Relaxed structures: Ag3Al

One point defect at a time was put into Ag3Al: Ag vacancy (next to 8 Ag and 4 Al); Ag vacancy (next to 9 Ag and 3 Al); Al-on-Ag antisite (next to 9 Ag and 3 Al). The perfect cell has 32 atoms. Its lattice was held, and the atoms relaxed.

Ag3Al (C2/c), relaxed in r2SCAN:
{"group": "C2/c", "cell": {"a": 9.974, "b": 5.671, "c": 5.085, "beta": 111.63}, "sites": [["Ag", "4e", 0, 0.1322, 0.75], ["Ag", "8f", 0.2432, 0.3827, 0.7319], ["Al", "4e", 0, 0.3633, 0.25]]}

Ag3Al (C2/c), relaxed in PBEsol:
{"group": "C2/c", "cell": {"a": 9.873, "b": 5.623, "c": 5.049, "beta": 111.73}, "sites": [["Ag", "4e", 0, 0.1344, 0.75], ["Ag", "8f", 0.2435, 0.3838, 0.7334], ["Al", "4e", 0, 0.3586, 0.25]]}

Ag3Al (C2/c), relaxed in r2SCAN+D4:
{"group": "C2/c", "cell": {"a": 9.932, "b": 5.643, "c": 5.062, "beta": 111.65}, "sites": [["Ag", "4e", 0, 0.1326, 0.75], ["Ag", "8f", 0.2433, 0.3828, 0.7323], ["Al", "4e", 0, 0.3632, 0.25]]}

A neutral Ag vacancy (next to 8 Ag and 4 Al) in Ag3Al (C2/c), 32-atom cell, relaxed in r2SCAN:
31
Lattice="1.9541 5.6709 -4.6949 -1.9541 5.6709 4.6949 9.9729 0 0.1678" pbc="T T T"
Ag 8.804 4.967 -3.498
Ag 1.466 6.403 -3.521
Ag 4.101 4.967 -3.376
Al 6.452 6.423 -3.437
Ag 5.498 2.142 -1.161
Ag 2.959 3.502 -1.222
Al 0.49 7.73 -1.171
Ag 2.967 9.185 -1.174
Al 5.488 4.913 -1.086
Ag 7.913 6.335 -1.148
Al 10.46 2.059 -1.009
Ag 7.983 3.514 -1.005
Ag 10.452 4.918 -1.031
Ag 3.019 6.348 -1.05
Ag 5.452 7.813 -1.019
Ag 7.991 9.173 -0.958
Ag 2.006 7.837 1.14
Ag 1.977 2.155 1.151
Al -0.489 3.599 1.174
Ag 6.967 4.99 1.227
Ag -0.489 6.414 1.174
Al -0.489 9.28 1.174
Ag 4.498 3.571 1.258
Ag 2.029 4.99 1.289
Al 4.498 6.468 1.258
Ag 7.019 2.155 1.364
Ag 6.989 7.837 1.375
Ag -1.456 4.918 3.546
Al 3.508 4.913 3.601
Ag 5.977 6.348 3.565
Ag 1.083 6.335 3.663

A neutral Ag vacancy (next to 8 Ag and 4 Al) in Ag3Al (C2/c), 32-atom cell, relaxed in PBEsol:
31
Lattice="1.9414 5.6235 -4.6613 -1.9414 5.6235 4.6613 9.872 0 0.1516" pbc="T T T"
Ag 8.724 4.934 -3.474
Ag 1.456 6.362 -3.496
Ag 4.06 4.934 -3.366
Al 6.392 6.396 -3.42
Ag 2.932 3.469 -1.209
Al 0.487 7.636 -1.163
Ag 2.944 9.1 -1.158
Ag 5.436 2.103 -1.143
Al 5.44 4.839 -1.094
Ag 2.992 6.286 -1.053
Ag 7.839 6.276 -1.141
Al 10.355 2.013 -1.016
Ag 7.898 3.476 -1.021
Ag 10.348 4.863 -1.038
Ag 5.407 7.727 -1.036
Ag 7.911 9.092 -0.97
Ag 1.956 2.145 1.144
Ag 1.98 7.777 1.135
Al -0.485 3.597 1.165
Ag 4.451 3.566 1.241
Ag 6.893 4.957 1.212
Ag -0.485 6.37 1.165
Al 4.451 6.475 1.241
Al -0.485 9.229 1.165
Ag 6.946 2.145 1.338
Ag 2.008 4.957 1.27
Ag 6.922 7.777 1.347
Ag -1.447 4.863 3.52
Ag 5.909 6.286 3.535
Al 3.461 4.839 3.576
Ag 1.062 6.276 3.623

A neutral Ag vacancy (next to 8 Ag and 4 Al) in Ag3Al (C2/c), 32-atom cell, relaxed in r2SCAN+D4:
31
Lattice="1.9461 5.6431 -4.6726 -1.9461 5.6431 4.6726 9.9304 0 0.1664" pbc="T T T"
Ag 8.763 4.941 -3.48
Ag 1.46 6.371 -3.504
Ag 4.087 4.941 -3.362
Al 6.425 6.391 -3.421
Ag 5.474 2.131 -1.156
Ag 2.946 3.485 -1.214
Al 0.489 7.691 -1.166
Ag 2.958 9.14 -1.163
Al 5.467 4.888 -1.082
Ag 7.881 6.306 -1.14
Al 10.415 2.048 -1.004
Ag 7.945 3.497 -1.007
Ag 10.406 4.891 -1.027
Ag 3.006 6.315 -1.048
Ag 5.43 7.774 -1.014
Ag 7.958 9.128 -0.956
Ag 1.968 2.144 1.148
Ag 2 7.799 1.136
Al -0.487 3.581 1.168
Ag 6.938 4.966 1.222
Ag -0.487 6.385 1.168
Al -0.487 9.235 1.168
Ag 4.479 3.557 1.251
Ag 2.019 4.966 1.281
Al 4.479 6.442 1.251
Ag 6.989 2.144 1.354
Ag 6.957 7.799 1.367
Ag -1.449 4.891 3.529
Al 3.491 4.888 3.585
Ag 1.077 6.306 3.643
Ag 5.952 6.315 3.551

A neutral Ag vacancy (next to 9 Ag and 3 Al) in Ag3Al (C2/c), 32-atom cell, relaxed in r2SCAN:
31
Lattice="1.9541 5.6709 -4.6949 -1.9541 5.6709 4.6949 9.9729 0 0.1678" pbc="T T T"
Al 6.43 6.478 -3.451
Ag 3.994 5.007 -3.41
Ag 11.407 6.373 -3.369
Ag 2.972 3.51 -1.214
Ag 7.932 6.278 -1.198
Ag 2.95 9.186 -1.213
Ag 5.477 2.072 -1.094
Al 5.492 4.902 -1.099
Ag 10.448 4.882 -1.07
Ag 3.023 6.341 -1.063
Ag 5.486 7.785 -1.052
Al 10.451 2.051 -1.009
Al 10.459 7.687 -1.031
Ag 7.99 3.467 -0.907
Ag 7.975 9.17 -0.913
Ag 1.974 2.181 1.134
Ag 1.985 7.842 1.122
Al -0.489 3.593 1.185
Ag 6.95 5.027 1.218
Al -0.47 9.261 1.159
Ag 4.516 3.601 1.269
Ag 2.058 5.017 1.307
Ag 9.47 6.401 1.293
Al 4.51 6.492 1.257
Ag 4.585 9.367 1.274
Ag 6.995 2.082 1.384
Ag 7.039 7.934 1.427
Ag 5.954 6.3 3.595
Ag 1.013 6.358 3.617
Al 3.549 4.911 3.666
Ag 8.479 4.9 3.676

A neutral Ag vacancy (next to 9 Ag and 3 Al) in Ag3Al (C2/c), 32-atom cell, relaxed in PBEsol:
31
Lattice="1.9414 5.6235 -4.6613 -1.9414 5.6235 4.6613 9.872 0 0.1516" pbc="T T T"
Ag 3.959 4.973 -3.395
Ag 11.305 6.341 -3.359
Al 6.37 6.445 -3.433
Ag 2.939 3.481 -1.2
Ag 7.847 6.209 -1.196
Ag 2.931 9.109 -1.193
Ag 5.419 2.043 -1.094
Al 5.434 4.833 -1.093
Ag 10.339 4.835 -1.085
Ag 2.993 6.287 -1.064
Al 10.347 2.01 -1.016
Al 10.357 7.599 -1.04
Ag 5.435 7.708 -1.049
Ag 7.914 3.421 -0.914
Ag 7.91 9.067 -0.946
Ag 1.955 2.172 1.134
Ag 1.958 7.787 1.119
Al -0.481 3.597 1.179
Ag 6.879 4.985 1.207
Al 4.463 6.469 1.242
Ag 4.467 3.583 1.253
Ag 2.028 4.984 1.283
Ag 9.368 6.365 1.265
Al 9.391 9.222 1.3
Ag 4.536 9.3 1.266
Ag 6.921 2.059 1.353
Ag 6.967 7.872 1.396
Al 3.513 4.843 3.634
Ag 8.393 4.851 3.636
Ag 5.886 6.231 3.568
Ag 0.998 6.304 3.58

A neutral Ag vacancy (next to 9 Ag and 3 Al) in Ag3Al (C2/c), 32-atom cell, relaxed in r2SCAN+D4:
31
Lattice="1.9461 5.6431 -4.6726 -1.9461 5.6431 4.6726 9.9304 0 0.1664" pbc="T T T"
Ag 3.977 4.984 -3.395
Ag 11.357 6.343 -3.354
Al 6.404 6.447 -3.436
Ag 2.958 3.494 -1.205
Ag 7.899 6.243 -1.194
Ag 2.941 9.141 -1.204
Ag 5.453 2.063 -1.091
Al 5.466 4.878 -1.092
Ag 10.401 4.857 -1.07
Ag 3.008 6.31 -1.06
Al 10.407 2.039 -1.005
Ag 5.464 7.742 -1.047
Al 10.415 7.651 -1.027
Ag 7.956 3.448 -0.904
Ag 7.942 9.122 -0.912
Ag 1.965 2.17 1.131
Ag 1.977 7.806 1.119
Al -0.487 3.577 1.179
Ag 6.921 5.003 1.214
Al -0.471 9.218 1.154
Ag 4.496 3.586 1.265
Ag 2.046 4.993 1.297
Ag 9.429 6.373 1.285
Al 4.49 6.462 1.251
Ag 4.569 9.325 1.269
Ag 6.964 2.068 1.375
Ag 7.008 7.898 1.419
Ag 1.01 6.327 3.598
Ag 5.927 6.265 3.582
Al 3.535 4.886 3.65
Ag 8.444 4.874 3.658

A neutral Al-on-Ag antisite (next to 9 Ag and 3 Al) in Ag3Al (C2/c), 32-atom cell, relaxed in r2SCAN:
32
Lattice="1.9541 5.6709 -4.6949 -1.9541 5.6709 4.6949 9.9729 0 0.1678" pbc="T T T"
Al 6.446 6.469 -3.466
Ag 4.005 5.005 -3.394
Al 8.954 4.985 -3.423
Ag 11.405 6.363 -3.36
Ag 2.936 3.514 -1.206
Ag 7.932 6.321 -1.158
Al 0.493 7.745 -1.164
Ag 2.971 9.185 -1.217
Ag 5.471 2.137 -1.12
Al 5.461 4.911 -1.071
Ag 2.995 6.348 -1.06
Ag 5.475 7.74 -1.109
Al 10.452 2.029 -0.99
Ag 7.999 3.499 -0.955
Ag 10.442 4.908 -1.029
Ag 7.992 9.18 -0.916
Ag 1.945 2.161 1.127
Ag 1.998 7.847 1.131
Ag 6.955 5.001 1.227
Al 4.509 6.479 1.248
Al -0.452 9.235 1.187
Ag 4.567 9.328 1.233
Ag 4.5 3.589 1.27
Al 9.472 3.585 1.346
Ag 2.032 5.004 1.28
Ag 9.482 6.415 1.328
Ag 7.008 2.118 1.379
Ag 7.021 7.861 1.409
Ag -1.452 4.913 3.508
Al 3.519 4.925 3.582
Ag 5.94 6.314 3.604
Ag 1.069 6.351 3.632

A neutral Al-on-Ag antisite (next to 9 Ag and 3 Al) in Ag3Al (C2/c), 32-atom cell, relaxed in PBEsol:
32
Lattice="1.9414 5.6235 -4.6613 -1.9414 5.6235 4.6613 9.872 0 0.1516" pbc="T T T"
Al 8.871 4.946 -3.384
Ag 3.971 4.969 -3.386
Ag 11.298 6.315 -3.352
Al 6.366 6.45 -3.449
Ag 2.919 3.481 -1.19
Ag 7.85 6.265 -1.151
Al 0.495 7.647 -1.162
Ag 2.94 9.108 -1.202
Ag 5.418 2.104 -1.114
Al 5.411 4.847 -1.073
Ag 2.971 6.292 -1.067
Ag 5.42 7.676 -1.102
Al 10.347 1.988 -1
Ag 7.92 3.46 -0.96
Ag 10.343 4.851 -1.039
Ag 7.913 9.097 -0.93
Ag 1.923 2.152 1.124
Ag 1.981 7.784 1.127
Ag 6.882 4.963 1.215
Al 4.462 6.454 1.231
Al -0.425 9.17 1.173
Ag 4.52 9.268 1.219
Ag 4.452 3.574 1.257
Al 9.375 3.581 1.323
Ag 2.006 4.968 1.254
Ag 9.384 6.368 1.299
Ag 6.931 2.102 1.353
Ag 6.952 7.8 1.379
Ag -1.448 4.86 3.484
Al 3.463 4.864 3.54
Ag 1.043 6.297 3.587
Ag 5.871 6.252 3.574

A neutral Al-on-Ag antisite (next to 9 Ag and 3 Al) in Ag3Al (C2/c), 32-atom cell, relaxed in r2SCAN+D4:
32
Lattice="1.9461 5.6431 -4.6726 -1.9461 5.6431 4.6726 9.9304 0 0.1664" pbc="T T T"
Al 6.419 6.438 -3.45
Ag 3.988 4.981 -3.38
Al 8.916 4.96 -3.404
Ag 11.357 6.334 -3.344
Ag 2.925 3.496 -1.199
Al 0.49 7.705 -1.159
Ag 2.959 9.14 -1.209
Ag 5.448 2.124 -1.116
Al 5.44 4.886 -1.067
Ag 2.982 6.317 -1.057
Ag 7.899 6.29 -1.15
Ag 5.452 7.702 -1.104
Al 10.406 2.019 -0.986
Ag 7.965 3.482 -0.953
Ag 10.398 4.882 -1.024
Ag 7.957 9.135 -0.915
Ag 1.937 2.152 1.123
Ag 1.99 7.81 1.126
Ag 6.926 4.976 1.224
Al 4.489 6.448 1.241
Al -0.451 9.191 1.181
Ag 4.546 9.283 1.227
Ag 4.48 3.574 1.263
Al 9.431 3.568 1.34
Ag 2.022 4.98 1.272
Ag 9.442 6.384 1.322
Ag 6.976 2.107 1.37
Ag 6.99 7.822 1.398
Ag -1.446 4.887 3.494
Al 3.503 4.9 3.565
Ag 1.063 6.321 3.612
Ag 5.916 6.283 3.588
